Zr2CuAl (P4/mmm)

Zr2CuAl was modelled from Zr2ZnAl (P4/mmm) by replacing Zn by Cu.

Method
We optimised the atoms and lattice with plane-wave PBEsol in VASP, keeping the symmetry. For comparison we relaxed it with the hybrid HSE06 (VASP), the machine-learned potential SevenNet-l3i5 and r2SCAN (VASP).

Computing times, on virtual CPUs of a shared Intel Xeon server
Method | k-points | One run
PBEsol (VASP) | 13×13×5 | 48 s on 1 CPU
r2SCAN (VASP) | 13×13×5 | 2.4 min on 2 CPUs
HSE06 (VASP) | 10×10×4 | 9.3 min on 16 CPUs
RPA@r2SCAN (VASP) | n/a | 80 min on 16 CPUs
SevenNet-l3i5 | n/a | under 1 s on 1 CPU
One run is the wall time to compute the 4-atom cell from scratch, at fixed geometry with those k-points, plus any analysis of its bands, orbitals and charges, which differs between methods. HSE06 (VASP) takes its exact exchange from every second k-point along each axis. The RPA's time for a cell covers about twenty starts of its program, on the primitive cell and several k-meshes, which count as one run.

The Fermi velocity is from interpolated bands, which at times puts it 10 to 20% too low. HSE06 tends to make a metal's bands too wide and its moments too large, so a GGA is often nearer to measurement. The density of states is a broadened average over interpolated bands, and can be 20% or more from the value at the Fermi level itself.

Properties
Property | PBEsol | HSE06 | SevenNet-l3i5 | r2SCAN
Formation energy (eV/atom) | −0.315 | −0.311 | −0.313 | n/a
Volume per atom (Å³) | 17.60 | 18.10 | 18.53 | 18.05
Bulk modulus (GPa) | 118 | n/a | 103 | 114
Density of states at E_F (states/eV per atom) | 0.56 | 0.40 | n/a | 0.57
Shear modulus (GPa) | 53 | n/a | 31 | 48
Debye temperature from elasticity (K) | 368 | n/a | 284 | 350
Highest phonon at Γ (cm⁻¹) | 297 | n/a | 300 | n/a
Mean Fermi velocity (10⁵ m/s) | 3.8 | 5.9 | n/a | 3.9

It has no band gap in PBEsol, and the states at the Fermi level are mainly Zr d. It has none in HSE06 either.

Stability
At 0 K, PBEsol finds no imaginary vibration at the zone centre, though SevenNet-l3i5 finds it unstable, with imaginary vibration in a supercell of 64 atoms (down to 46i cm⁻¹). The RPA's numerical error is about 5 meV per atom in a crystal with a clear gap and 15 in one without, or at times three times that, so it doesn't resolve smaller differences. In RPA@r2SCAN (VASP), at the PBEsol geometry and so with some strain energy, this crystal's formation energy from the elements is −0.306 eV/atom.

Structure
The crystal is tetragonal, P4/mmm (No. 123), with a = 3.016 Å, c = 7.744 Å. Its sites are Al 1d (1/2, 1/2, 1/2); Cu 1c (1/2, 1/2, 0); Zr 2g (0, 0, 0.237).